Computed properties of Ta4Re2MoIr (Pmmm)

This crystal was derived from Ta4Mo3Ir (Pmmm) by replacing 66.7% of the Mo by Re in an ordered pattern.

The geometry is from r2SCAN (our DFT code, 500 eV cutoff) under symmetry constraints. Values from the hybrid HSE06 (our DFT code), PBEsol (our DFT code) and the machine-learned potential PET-OMAD-S follow a separate relaxation.

Computing times, on virtual CPUs of a shared AMD EPYC server
Method | k-points | One run
r2SCAN (our DFT code) | 11×8×4 | 60 s on 1 CPU
PBEsol (our DFT code) | 11×8×4 | 44 s on 1 CPU
TPSS (VASP) | 11×8×4 | not given
HSE06 (our DFT code) | 9×7×3 | 37 s on 4 CPUs
PET-OMAD-S | n/a | under 1 s on 1 CPU
One run is the wall time to compute the 8-atom cell from scratch, at fixed geometry with those k-points, plus any analysis of its bands, orbitals and charges, which differs between methods.

HSE06 tends to make a metal's bands too wide and its moments too large, so a GGA is often nearer to measurement. The density of states is a broadened average over interpolated bands, and can be 20% or more from the value at the Fermi level itself.

The crystal is orthorhombic (Pmmm). Its primitive cell in fractional coordinates:
a, b, c = 3.23, 4.495, 8.965 Å; α, β, γ = 90°, 90°, 90°
Mo 0.5 0.5 0
Re 0.5 0 0.2559
Re 0.5 0 0.7441
Ta 0 0 0
Ta 0 0 0.5
Ta 0 0.5 0.2459
Ta 0 0.5 0.7541
Ir 0.5 0.5 0.5

At 0 K, PBEsol finds no imaginary vibration at the zone centre, though PET-OMAD-S finds a vibration that is very soft or unstable.

Property | r2SCAN | HSE06 | PBEsol | PET-OMAD-S
Formation energy (eV/atom) | −0.452 | −0.544 | −0.373 | −0.380
Volume per atom (Å³) | 16.27 | 16.18 | 16.01 | 16.01
Bulk modulus (GPa) | 281 | 292 | 286 | 263
Density of states within 0.4 eV of E_F (states/eV per atom) | 0.44 | 0.28 | 0.50 | n/a
Shear modulus (GPa) | 134 | 151 | 131 | 109
Debye temperature from elasticity (K) | 361 | 383 | 357 | 326

It has no band gap in r2SCAN. It has none in HSE06 either.